Relaxed structures: AgZn3

Biaxial strain was applied to AgZn3 in the (0001) plane. Positive strain is tensile. The atoms and the rest of the lattice relaxed, so that the only stress is the imposed one.

AgZn3 (P-6m2), +1.2% biaxial strain in the (0001) plane, relaxed in PBE (Quantum ESPRESSO) (doubtful):
{"group": "P-6m2", "cell": {"a": 2.896, "c": 8.703}, "sites": [["Ag", "1e", "2/3", "1/3", 0], ["Zn", "1f", "2/3", "1/3", 0.5], ["Zn", "2h", "1/3", "2/3", 0.2551]]}

AgZn3 (P-6m2), +2.4% biaxial strain in the (0001) plane, relaxed in PBE (Quantum ESPRESSO) (doubtful):
{"group": "P-6m2", "cell": {"a": 2.93, "c": 8.649}, "sites": [["Ag", "1e", "2/3", "1/3", 0], ["Zn", "1f", "2/3", "1/3", 0.5], ["Zn", "2h", "1/3", "2/3", 0.2551]]}

AgZn3 (P-6m2), +3.6% biaxial strain in the (0001) plane, relaxed in PBE (Quantum ESPRESSO) (doubtful):
{"group": "P-6m2", "cell": {"a": 2.964, "c": 8.541}, "sites": [["Ag", "1e", "2/3", "1/3", 0], ["Zn", "1f", "2/3", "1/3", 0.5], ["Zn", "2h", "1/3", "2/3", 0.2558]]}

AgZn3 (P-6m2), +3.6% biaxial strain in the (0001) plane, other dimensions held, relaxed in PBE (Quantum ESPRESSO) (doubtful):
{"group": "P-6m2", "cell": {"a": 2.964, "c": 8.793}, "sites": [["Ag", "1e", "2/3", "1/3", 0], ["Zn", "1f", "2/3", "1/3", 0.5], ["Zn", "2h", "1/3", "2/3", 0.2543]]}
